Relaxed structures: Be2HgZnS4

Films of Be2HgZnS4 with (010) faces were cut to different thicknesses. Each has the bulk's composition, and bare surfaces. Indices refer to the conventional cell of the ordered crystal (Cm). On the hexagonal axes of the simpler crystal in which Zn and Hg aren't told apart, (010) is of the type {11-20}. The in-plane lattice was held at the bulk's, and all atoms relaxed.

The (010) surface of Be2HgZnS4 (Cm), 3.7 Å film, relaxed in HSE06:
16
Lattice="6.4381 -0.0039 0 -2.1093 12.3357 0 0 0 14.8319" pbc="T T F"
S 1.304 1.039 6.202
S 3.253 7.324 6.199
S 5.588 3.671 6.493
S 1.307 10.061 6.826
Be 0.976 2.884 6.97
Hg 5.196 6.048 7.013
Be 3.082 9.092 7.173
Zn 0.91 12.288 7.212
Zn 1.965 6.12 7.62
Be 4.137 2.924 7.659
Hg 4.141 12.216 7.819
Be -0.079 9.052 7.862
S 2.361 3.893 8.006
S 4.534 9.839 8.339
S 4.308 1.156 8.633
S 0.249 7.207 8.63

The (010) surface of Be2HgZnS4 (Cm), 3.7 Å film, relaxed in PBEsol:
16
Lattice="6.3908 0.0001 0 -2.0863 12.2474 0 0 0 14.8319" pbc="T T F"
S 1.314 1.034 6.184
S 3.236 7.267 6.199
S 5.541 3.648 6.468
S 1.292 10.001 6.797
Be 0.966 2.866 6.979
Hg 5.172 6.006 7.049
Be 3.055 9.03 7.184
Zn 0.914 12.202 7.222
Be 4.098 2.906 7.648
Zn 1.957 6.079 7.61
Hg 4.129 12.129 7.783
Be -0.077 8.99 7.853
S 2.335 3.877 8.035
S 4.498 9.771 8.364
S 4.279 1.143 8.633
S 0.271 7.157 8.648

The (010) surface of Be2HgZnS4 (Cm), 3.7 Å film, relaxed in r2SCAN:
16
Lattice="6.4412 0.0009 0 -2.1011 12.3483 0 0 0 14.8319" pbc="T T F"
S 1.323 1.038 6.201
S 3.254 7.334 6.198
S 5.59 3.67 6.484
S 1.311 10.09 6.834
Be 0.98 2.889 6.967
Hg 5.205 6.053 7.021
Be 3.084 9.106 7.175
Zn 0.919 12.305 7.227
Zn 1.97 6.131 7.605
Be 4.135 2.931 7.656
Hg 4.154 12.227 7.811
Be -0.07 9.063 7.865
S 2.362 3.916 7.998
S 4.54 9.845 8.348
S 4.304 1.16 8.634
S 0.273 7.213 8.631

The (010) surface of Be2HgZnS4 (Cm), 5.5 Å film, relaxed in HSE06:
24
Lattice="6.4381 -0.0039 0 -2.1093 12.3357 0 0 0 16.6638" pbc="T T F"
S 1.248 1.075 6.165
S 3.052 7.223 6.287
S 5.548 3.575 6.552
Hg 5.098 5.962 6.618
S 1.175 9.976 6.57
Zn 0.978 12.231 6.745
Be 1.021 2.93 6.942
Be 3.002 9.133 6.949
Hg 0.247 0.095 8.332
S 4.336 0.989 8.332
Be 4.49 3.07 8.332
S 2.317 3.836 8.332
Zn 2.206 6.32 8.332
S 0.107 7.217 8.332
Be 0.176 9.291 8.332
S 4.4 9.866 8.332
Be 1.021 2.93 9.722
Be 3.002 9.133 9.714
Zn 0.978 12.231 9.919
Hg 5.098 5.962 10.046
S 5.548 3.575 10.112
S 1.175 9.976 10.094
S 3.052 7.223 10.376
S 1.248 1.075 10.498

The (010) surface of Be2HgZnS4 (Cm), 5.5 Å film, relaxed in PBEsol:
24
Lattice="6.3908 0.0001 0 -2.0863 12.2474 0 0 0 16.6638" pbc="T T F"
S 1.25 1.066 6.156
S 3.017 7.169 6.296
S 5.502 3.534 6.546
S 1.159 9.907 6.565
Hg 5.052 5.91 6.662
Zn 0.962 12.134 6.795
Be 1.021 2.912 6.959
Be 2.984 9.077 6.968
Hg 0.281 0.118 8.332
S 4.316 0.981 8.332
Be 4.451 3.061 8.332
S 2.319 3.831 8.332
Zn 2.214 6.284 8.332
S 0.124 7.166 8.332
Be 0.174 9.237 8.332
S 4.39 9.812 8.332
Be 1.021 2.912 9.705
Be 2.984 9.077 9.696
Zn 0.962 12.134 9.869
Hg 5.052 5.91 10.001
S 5.502 3.534 10.118
S 1.159 9.907 10.099
S 3.017 7.169 10.368
S 1.25 1.066 10.508

The (010) surface of Be2HgZnS4 (Cm), 5.5 Å film, relaxed in r2SCAN:
24
Lattice="6.4412 0.0009 0 -2.1011 12.3483 0 0 0 16.6638" pbc="T T F"
S 1.276 1.081 6.158
S 3.04 7.229 6.295
S 5.559 3.575 6.546
Hg 5.086 5.96 6.633
S 1.172 10.005 6.565
Zn 0.986 12.245 6.773
Be 1.036 2.94 6.934
Be 2.998 9.15 6.942
Hg 0.277 0.088 8.332
S 4.35 0.984 8.332
Be 4.502 3.071 8.332
S 2.326 3.858 8.332
Zn 2.208 6.33 8.332
S 0.118 7.227 8.332
Be 0.176 9.304 8.332
S 4.399 9.874 8.332
Be 1.036 2.94 9.73
Be 2.998 9.15 9.721
Zn 0.986 12.245 9.891
Hg 5.086 5.96 10.031
S 5.559 3.575 10.118
S 1.172 10.005 10.099
S 3.04 7.229 10.369
S 1.276 1.081 10.506

The (010) surface of Be2HgZnS4 (Cm), 7.3 Å film, relaxed in HSE06:
32
Lattice="6.4381 -0.0039 0 -2.1093 12.3357 0 0 0 18.4957" pbc="T T F"
S 1.283 1.114 6.052
S 3.079 7.24 6.164
S 5.501 3.563 6.642
Hg 5.077 5.965 6.706
S 1.191 9.995 6.666
Zn 0.921 12.254 6.865
Be 0.975 2.891 6.997
Be 3.002 9.081 7.008
Hg 0.104 -0.001 7.961
Zn 2.192 6.226 8.085
Be 4.375 3.066 8.337
S 2.259 3.822 8.319
Be 0.141 9.271 8.319
S 4.405 9.833 8.331
S 0.128 7.193 8.357
S 4.273 0.972 8.453
S 3.218 7.14 10.043
S 1.182 1.025 10.139
Be 1.195 3.103 10.176
S 5.459 3.665 10.164
Be 3.32 9.234 10.159
S 1.204 9.99 10.177
Zn 3.247 0.058 10.411
Hg -0.951 6.167 10.535
Be 4.057 2.913 11.488
Be -0.079 9.058 11.499
Zn 1.975 6.086 11.631
S 2.246 3.827 11.83
Hg 4.023 12.133 11.79
S 4.447 9.731 11.853
S 4.134 1.073 12.332
S 0.228 7.282 12.444

The (010) surface of Be2HgZnS4 (Cm), 7.3 Å film, relaxed in PBEsol:
32
Lattice="6.3908 0.0001 0 -2.0863 12.2474 0 0 0 18.4957" pbc="T T F"
S 1.287 1.102 6.044
S 3.046 7.184 6.175
S 5.451 3.523 6.642
S 1.174 9.929 6.666
Hg 5.029 5.915 6.765
Zn 0.902 12.161 6.917
Be 0.969 2.863 7.016
Be 2.979 9.02 7.031
Hg 0.127 0.012 7.969
Zn 2.198 6.183 8.092
Be 4.339 3.056 8.347
S 2.248 3.811 8.328
Be 0.145 9.223 8.334
S 4.386 9.771 8.342
S 0.148 7.144 8.367
S 4.246 0.962 8.468
S 3.203 7.086 10.028
S 1.191 1.02 10.128
Be 3.296 9.18 10.148
Be 1.188 3.099 10.161
S 5.429 3.647 10.153
S 1.205 9.934 10.168
Zn 3.241 0.059 10.403
Hg -0.916 6.136 10.527
Be 4.022 2.896 11.464
Be -0.074 8.986 11.479
Zn 1.945 6.037 11.579
Hg 3.986 12.038 11.731
S 2.218 3.805 11.829
S 4.408 9.647 11.854
S 4.089 1.06 12.321
S 0.244 7.226 12.451

The (010) surface of Be2HgZnS4 (Cm), 7.3 Å film, relaxed in r2SCAN:
32
Lattice="6.4412 0.0009 0 -2.1011 12.3483 0 0 0 18.4957" pbc="T T F"
S 1.314 1.121 6.041
S 3.07 7.246 6.171
S 5.506 3.561 6.636
Hg 5.07 5.967 6.734
S 1.191 10.024 6.664
Zn 0.925 12.269 6.895
Be 0.985 2.901 6.987
Be 3 9.098 7.002
Hg -1.984 12.339 7.936
Zn 2.2 6.236 8.088
Be 4.376 3.069 8.332
S 2.263 3.844 8.31
Be 0.145 9.284 8.317
S 4.409 9.842 8.328
S 0.144 7.202 8.367
S 4.279 0.967 8.461
S 3.228 7.141 10.034
S 1.195 1.028 10.129
Be 1.195 3.11 10.179
S 5.46 3.668 10.168
Be 3.326 9.243 10.164
S 1.212 10.019 10.186
Zn 3.25 0.061 10.408
Hg -0.934 6.165 10.56
Be 4.051 2.923 11.494
Be -0.066 9.075 11.509
Zn 1.975 6.095 11.6
S 2.241 3.85 11.832
Hg 4.02 12.141 11.761
S 4.455 9.735 11.86
S 4.12 1.072 12.325
S 0.263 7.295 12.455

The (010) surface of Be2HgZnS4 (Cm), 9.2 Å film, relaxed in HSE06:
40
Lattice="6.4381 -0.0039 0 -2.1093 12.3357 0 0 0 20.3276" pbc="T T F"
S 1.252 1.13 6.061
S 3.026 7.247 6.203
S 5.514 3.551 6.648
Hg 4.99 5.907 6.577
S 1.166 9.992 6.665
Zn 0.906 12.247 6.769
Be 0.991 2.901 7.03
Be 2.977 9.093 7.04
Hg -1.972 12.328 8.021
Zn 2.181 6.248 8.186
S 0.101 7.203 8.17
S 4.287 0.969 8.318
Be 0.119 9.268 8.345
Be 4.406 3.051 8.371
S 2.274 3.825 8.382
S 4.371 9.823 8.392
S 1.211 1.009 10.164
Be 1.208 3.097 10.164
S 5.467 3.62 10.164
Hg -0.966 6.135 10.164
S 3.13 7.131 10.164
Be 3.236 9.237 10.164
S 1.123 9.946 10.164
Zn 1.181 12.313 10.164
S 2.274 3.825 11.946
S 4.371 9.823 11.936
S 4.287 0.969 12.009
Be 4.406 3.051 11.957
Be 0.119 9.268 11.983
Zn 2.181 6.248 12.141
S 0.101 7.203 12.157
Hg -1.972 12.328 12.306
Be 0.991 2.901 13.298
Be 2.977 9.093 13.288
Zn 0.906 12.247 13.559
S 5.514 3.551 13.68
S 1.166 9.992 13.663
Hg 4.99 5.907 13.75
S 3.026 7.247 14.124
S 1.252 1.13 14.267

The (010) surface of Be2HgZnS4 (Cm), 9.2 Å film, relaxed in PBEsol:
40
Lattice="6.3908 0.0001 0 -2.0863 12.2474 0 0 0 20.3276" pbc="T T F"
S 1.253 1.12 6.062
S 2.991 7.19 6.227
Hg 4.942 5.854 6.648
S 5.465 3.506 6.653
S 1.147 9.92 6.669
Zn 0.882 12.149 6.832
Be 0.987 2.875 7.059
Be 2.953 9.031 7.071
Hg 0.158 0.006 8.034
Zn 2.184 6.208 8.203
S 0.116 7.15 8.184
S 4.259 0.957 8.337
Be 4.368 3.038 8.383
S 2.269 3.817 8.396
Be 0.119 9.213 8.358
S 4.355 9.763 8.406
S 1.221 1.01 10.164
Be 1.205 3.098 10.164
S 5.436 3.592 10.164
Hg -0.955 6.087 10.164
S 3.108 7.085 10.164
Be 3.219 9.19 10.164
S 1.124 9.887 10.164
Zn 1.192 12.221 10.164
Be 4.368 3.038 11.944
S 2.269 3.817 11.932
S 4.355 9.763 11.921
S 4.259 0.957 11.991
Be 0.119 9.213 11.97
Zn 2.184 6.208 12.125
S 0.116 7.15 12.144
Hg 0.158 0.006 12.294
Be 0.987 2.875 13.269
Be 2.953 9.031 13.257
Zn 0.882 12.149 13.496
S 5.465 3.506 13.675
Hg 4.942 5.854 13.679
S 1.147 9.92 13.658
S 2.991 7.19 14.101
S 1.253 1.12 14.266

The (010) surface of Be2HgZnS4 (Cm), 9.2 Å film, relaxed in r2SCAN:
40
Lattice="6.4412 0.0009 0 -2.1011 12.3483 0 0 0 20.3276" pbc="T T F"
S 1.282 1.136 6.055
S 3.015 7.253 6.214
S 5.522 3.548 6.641
Hg 4.972 5.901 6.599
S 1.164 10.021 6.658
Zn 0.911 12.261 6.803
Be 1.005 2.912 7.022
Be 2.974 9.111 7.033
Hg -1.944 12.333 8.008
Zn 2.183 6.261 8.195
S 0.111 7.212 8.17
S 4.295 0.963 8.329
Be 0.123 9.282 8.341
Be 4.414 3.052 8.369
S 2.282 3.848 8.378
S 4.373 9.833 8.389
S 1.228 1.013 10.164
Be 1.218 3.106 10.164
S 5.476 3.621 10.164
Hg -0.96 6.133 10.164
S 3.126 7.137 10.164
Be 3.235 9.251 10.164
S 1.125 9.974 10.164
Zn 1.195 12.328 10.164
S 2.282 3.848 11.95
S 4.373 9.833 11.938
S 4.295 0.963 11.999
Be 4.414 3.052 11.958
Be 0.123 9.282 11.986
Zn 2.183 6.261 12.132
S 0.111 7.212 12.158
Hg -1.944 12.333 12.32
Be 1.005 2.912 13.305
Be 2.974 9.111 13.295
Zn 0.911 12.261 13.524
S 5.522 3.548 13.687
Hg 4.972 5.901 13.728
S 1.164 10.021 13.67
S 3.015 7.253 14.113
S 1.282 1.136 14.273
